Relaxed structures: NiP2

In NiP2, one Ni atom in 8 was replaced by Co, Cu or Pt. All runs used one cell of 24 atoms, in which the atoms and the lattice relaxed.

NiP2 (Pnnm), relaxed in HISS:
{"group": "Pnnm", "cell": {"a": 4.299, "b": 5.397, "c": 3.436}, "sites": [["Ni", "2a", 0, 0, 0], ["P", "4g", 0.2015, 0.6206, 0]]}

Co substituting for Ni in NiP2 (Pnnm), 1 in 8, relaxed in r2SCAN:
{"group": "C2/m", "cell": {"a": 8.794, "b": 13.653, "c": 6.998, "beta": 128.88}, "sites": [["Co", "2a", 0, 0, 0], ["Ni", "2b", 0, 0.5, 0], ["Ni", "4g", 0, 0.2501, 0], ["Ni", "4h", 0, 0.1245, 0.5], ["Ni", "4h", 0, 0.3747, 0.5], ["P", "4i", 0.0883, 0, 0.3721], ["P", "4i", 0.0909, 0.5, 0.3784], ["P", "8j", 0.0902, 0.2498, 0.3779], ["P", "8j", 0.2101, 0.1229, 0.1211], ["P", "8j", 0.2121, 0.3748, 0.1216]]}

Co substituting for Ni in NiP2 (Pnnm), 1 in 8, relaxed in PBEsol:
{"group": "C2/m", "cell": {"a": 8.669, "b": 13.641, "c": 6.936, "beta": 128.65}, "sites": [["Co", "2a", 0, 0, 0], ["Ni", "2b", 0, 0.5, 0], ["Ni", "4g", 0, 0.25, 0], ["Ni", "4h", 0, 0.1245, 0.5], ["Ni", "4h", 0, 0.3747, 0.5], ["P", "4i", 0.0857, 0, 0.3701], ["P", "4i", 0.0885, 0.5, 0.3766], ["P", "8j", 0.0877, 0.2498, 0.3759], ["P", "8j", 0.2096, 0.1227, 0.123], ["P", "8j", 0.2117, 0.3748, 0.1236]]}

Co substituting for Ni in NiP2 (Pnnm), 1 in 8, relaxed in HSE06:
{"group": "C2/m", "cell": {"a": 8.754, "b": 13.562, "c": 6.965, "beta": 128.88}, "sites": [["Co", "2a", 0, 0, 0], ["Ni", "2b", 0, 0.5, 0], ["Ni", "4g", 0, 0.25, 0], ["Ni", "4h", 0, 0.1245, 0.5], ["Ni", "4h", 0, 0.3746, 0.5], ["P", "4i", 0.0881, 0, 0.3722], ["P", "4i", 0.091, 0.5, 0.3784], ["P", "8j", 0.0901, 0.2497, 0.3777], ["P", "8j", 0.2104, 0.1229, 0.1214], ["P", "8j", 0.212, 0.3747, 0.1215]]}

Co substituting for Ni in NiP2 (Pnnm), 1 in 8, relaxed in HISS:
{"group": "C2/m", "cell": {"a": 8.721, "b": 13.494, "c": 6.935, "beta": 128.9}, "sites": [["Co", "2a", 0, 0, 0], ["Ni", "2b", 0, 0.5, 0], ["Ni", "4g", 0, 0.25, 0], ["Ni", "4h", 0, 0.1245, 0.5], ["Ni", "4h", 0, 0.3746, 0.5], ["P", "4i", 0.0887, 0, 0.3734], ["P", "4i", 0.0915, 0.5, 0.3791], ["P", "8j", 0.0907, 0.2497, 0.3783], ["P", "8j", 0.2106, 0.1231, 0.1209], ["P", "8j", 0.2118, 0.3747, 0.1208]]}

Cu substituting for Ni in NiP2 (Pnnm), 1 in 8, relaxed in r2SCAN:
{"group": "C2/m", "cell": {"a": 8.746, "b": 13.947, "c": 6.994, "beta": 128.5}, "sites": [["Cu", "2a", 0, 0, 0], ["Ni", "2b", 0, 0.5, 0], ["Ni", "4g", 0, 0.2511, 0], ["Ni", "4h", 0, 0.1254, 0.5], ["Ni", "4h", 0, 0.3743, 0.5], ["P", "4i", 0.0876, 0.5, 0.3783], ["P", "4i", 0.0924, 0, 0.3876], ["P", "8j", 0.0895, 0.25, 0.379], ["P", "8j", 0.21, 0.3749, 0.1212], ["P", "8j", 0.2144, 0.1289, 0.1238]]}

Cu substituting for Ni in NiP2 (Pnnm), 1 in 8, relaxed in PBEsol:
{"group": "C2/m", "cell": {"a": 8.628, "b": 13.913, "c": 6.935, "beta": 128.3}, "sites": [["Cu", "2a", 0, 0, 0], ["Ni", "2b", 0, 0.5, 0], ["Ni", "4g", 0, 0.2511, 0], ["Ni", "4h", 0, 0.1255, 0.5], ["Ni", "4h", 0, 0.3744, 0.5], ["P", "4i", 0.0849, 0.5, 0.3759], ["P", "4i", 0.0903, 0, 0.3858], ["P", "8j", 0.087, 0.25, 0.3769], ["P", "8j", 0.2098, 0.3751, 0.1235], ["P", "8j", 0.2138, 0.129, 0.1257]]}

Cu substituting for Ni in NiP2 (Pnnm), 1 in 8, relaxed in HSE06:
{"group": "C2/m", "cell": {"a": 8.662, "b": 13.925, "c": 6.945, "beta": 128.28}, "sites": [["Cu", "2a", 0, 0, 0], ["Ni", "2b", 0, 0.5, 0], ["Ni", "4g", 0, 0.2516, 0], ["Ni", "4h", 0, 0.1255, 0.5], ["Ni", "4h", 0, 0.374, 0.5], ["P", "4i", 0.0864, 0.5, 0.3776], ["P", "4i", 0.0924, 0, 0.3879], ["P", "8j", 0.0889, 0.2501, 0.3789], ["P", "8j", 0.2097, 0.375, 0.1216], ["P", "8j", 0.2141, 0.1294, 0.1243]]}

Cu substituting for Ni in NiP2 (Pnnm), 1 in 8, relaxed in HISS:
{"group": "C2/m", "cell": {"a": 8.611, "b": 13.87, "c": 6.905, "beta": 128.22}, "sites": [["Cu", "2a", 0, 0, 0], ["Ni", "2b", 0, 0.5, 0], ["Ni", "4g", 0, 0.2516, 0], ["Ni", "4h", 0, 0.1255, 0.5], ["Ni", "4h", 0, 0.3739, 0.5], ["P", "4i", 0.0866, 0.5, 0.3782], ["P", "4i", 0.0926, 0, 0.3881], ["P", "8j", 0.0891, 0.2501, 0.3795], ["P", "8j", 0.2093, 0.375, 0.1212], ["P", "8j", 0.2138, 0.1294, 0.1238]]}

Pt substituting for Ni in NiP2 (Pnnm), 1 in 8, relaxed in r2SCAN:
{"group": "C2/m", "cell": {"a": 8.78, "b": 13.985, "c": 7.027, "beta": 128.6}, "sites": [["Ni", "2b", 0, 0.5, 0], ["Ni", "4g", 0, 0.2516, 0], ["Ni", "4h", 0, 0.1267, 0.5], ["Ni", "4h", 0, 0.3744, 0.5], ["P", "4i", 0.2005, 0.5, 0.6049], ["P", "4i", 0.2095, 0, 0.6236], ["P", "8j", 0.0875, 0.3749, 0.8788], ["P", "8j", 0.0938, 0.1307, 0.8771], ["P", "8j", 0.2108, 0.2505, 0.6207], ["Pt", "2a", 0, 0, 0]]}

Pt substituting for Ni in NiP2 (Pnnm), 1 in 8, relaxed in PBEsol:
{"group": "C2/m", "cell": {"a": 8.671, "b": 13.955, "c": 6.968, "beta": 128.42}, "sites": [["Ni", "2b", 0, 0.5, 0], ["Ni", "4g", 0, 0.2516, 0], ["Ni", "4h", 0, 0.1267, 0.5], ["Ni", "4h", 0, 0.3743, 0.5], ["P", "4i", 0.1996, 0.5, 0.6051], ["P", "4i", 0.2086, 0, 0.626], ["P", "8j", 0.0849, 0.375, 0.8764], ["P", "8j", 0.0922, 0.1311, 0.8755], ["P", "8j", 0.2105, 0.2505, 0.6227], ["Pt", "2a", 0, 0, 0]]}

Pt substituting for Ni in NiP2 (Pnnm), 1 in 8, relaxed in HSE06:
{"group": "C2/m", "cell": {"a": 8.705, "b": 13.948, "c": 6.981, "beta": 128.51}, "sites": [["Ni", "2b", 0, 0.5, 0], ["Ni", "4g", 0, 0.2518, 0], ["Ni", "4h", 0, 0.1266, 0.5], ["Ni", "4h", 0, 0.3745, 0.5], ["P", "4i", 0.2002, 0.5, 0.6048], ["P", "4i", 0.2088, 0, 0.624], ["P", "8j", 0.0867, 0.375, 0.8784], ["P", "8j", 0.0935, 0.1308, 0.8775], ["P", "8j", 0.2101, 0.2505, 0.6206], ["Pt", "2a", 0, 0, 0]]}

Pt substituting for Ni in NiP2 (Pnnm), 1 in 8, relaxed in HISS:
{"group": "C2/m", "cell": {"a": 8.649, "b": 13.907, "c": 6.944, "beta": 128.49}, "sites": [["Ni", "2b", 0, 0.5, 0], ["Ni", "4g", 0, 0.2519, 0], ["Ni", "4h", 0, 0.1266, 0.5], ["Ni", "4h", 0, 0.3745, 0.5], ["P", "4i", 0.1997, 0.5, 0.6042], ["P", "4i", 0.2085, 0, 0.6231], ["P", "8j", 0.0869, 0.375, 0.8794], ["P", "8j", 0.0937, 0.1308, 0.8782], ["P", "8j", 0.2096, 0.2505, 0.6198], ["Pt", "2a", 0, 0, 0]]}
